Computed properties of Pd6Al (R-3)

This crystal was modelled from Ag6Al (R-3) by replacing Ag by Pd.

How was it computed?
r2SCAN: meta-GGA DFT (VASP), gave the structure
HSE06: hybrid DFT (VASP), at the r2SCAN geometry
PBEsol: plane-wave DFT (VASP), relaxed for itself
SevenNet-0: machine-learned potential, relaxed for itself

Computing times, on virtual CPUs of a shared Intel Xeon server
Method | k-points | One run
r2SCAN (VASP) | 8×8×8 | not given
r2SCAN (GPAW) | 8×8×8 | 6.4 min on 4 CPUs
PBEsol (VASP) | 8×8×8 | not given
r2SCAN-L (VASP) | 8×8×8 | not given
revTPSS (VASP) | 8×8×8 | not given
HSE06 (VASP) | 6×6×6 | not given
SevenNet-0 | n/a | under 1 s on 1 CPU
One run is the wall time to compute the 7-atom cell from scratch, at fixed geometry with those k-points, plus any analysis of its bands, orbitals and charges, which differs between methods. HSE06 (VASP) takes its exact exchange from every second k-point along each axis.

HSE06 tends to make a metal's bands too wide and its moments too large, so a GGA is often nearer to measurement. The density of states is a broadened average over interpolated bands, and can be 20% or more from the value at the Fermi level itself.

Where are the atoms?
data_Pd6Al
_symmetry_space_group_name_H-M 'R-3'
_symmetry_Int_Tables_number 148
_cell_length_a 7.269
_cell_length_b 7.269
_cell_length_c 6.758
_cell_angle_alpha 90
_cell_angle_beta 90
_cell_angle_gamma 120
loop_
_atom_site_label
_atom_site_fract_x
_atom_site_fract_y
_atom_site_fract_z
Al1 0 0 0
Pd1 0.2396 0.05 0.3307

What is known of its stability?
At 0 K, SevenNet-0 finds almost no stiffness against one strain.

What does the calculation predict?
Formation energy (eV/atom): r2SCAN gives −0.383, PBEsol gives −0.386, SevenNet-0 gives −0.379
Volume per atom (Å³): r2SCAN gives 14.72, PBEsol gives 14.37, SevenNet-0 gives 15.21
Density of states within 0.4 eV of E_F (states/eV per atom): r2SCAN gives 0.99, HSE06 gives 0.60, PBEsol gives 1.03

It has no band gap in r2SCAN, and the states at the Fermi level are mainly Pd d. It has none in HSE06 either.